Relaxed structures: Sn5GeSi4

Biaxial strain was applied to Sn5GeSi4 in the (001) plane. Positive strain is tensile. Indices refer to the conventional cell of the ordered crystal (Imm2). The atoms and the rest of the lattice relaxed, so that the only stress is the imposed one.

Sn5GeSi4 (Imm2), -1% biaxial strain in the (001) plane, relaxed in LDA (VASP):
{"group": "Imm2", "cell": {"a": 4.188, "b": 20.809, "c": 6.023}, "sites": [["Ge", "2a", 0, 0, 0.466], ["Si", "4d", 0, 0.0968, 0.2552], ["Si", "4d", 0, 0.2963, 0.2574], ["Sn", "2b", 0, 0.5, 0.2219], ["Sn", "4d", 0, 0.1965, 0.5099], ["Sn", "4d", 0, 0.3956, 0.5086]]}

Sn5GeSi4 (Imm2), -2% biaxial strain in the (001) plane, relaxed in LDA (VASP):
{"group": "Imm2", "cell": {"a": 4.146, "b": 20.599, "c": 6.076}, "sites": [["Ge", "2a", 0, 0, 0.5342], ["Si", "4d", 0, 0.0969, 0.7448], ["Si", "4d", 0, 0.2962, 0.7425], ["Sn", "2b", 0, 0.5, 0.7783], ["Sn", "4d", 0, 0.1965, 0.4899], ["Sn", "4d", 0, 0.3957, 0.4916]]}

Sn5GeSi4 (Imm2), -3% biaxial strain in the (001) plane, relaxed in LDA (VASP):
{"group": "Imm2", "cell": {"a": 4.103, "b": 20.388, "c": 6.128}, "sites": [["Ge", "2a", 0, 0, 0.5345], ["Si", "4d", 0, 0.0971, 0.7448], ["Si", "4d", 0, 0.2962, 0.7422], ["Sn", "2b", 0, 0.5, 0.7786], ["Sn", "4d", 0, 0.1964, 0.4897], ["Sn", "4d", 0, 0.3957, 0.4917]]}

Sn5GeSi4 (Imm2), -3% biaxial strain in the (001) plane, other dimensions held, relaxed in LDA (VASP):
{"group": "Imm2", "cell": {"a": 4.103, "b": 20.388, "c": 5.97}, "sites": [["Ge", "2a", 0, 0, 0.5341], ["Si", "4d", 0, 0.0968, 0.7452], ["Si", "4d", 0, 0.2958, 0.7426], ["Sn", "2b", 0, 0.5, 0.7778], ["Sn", "4d", 0, 0.196, 0.4896], ["Sn", "4d", 0, 0.3953, 0.4918]]}
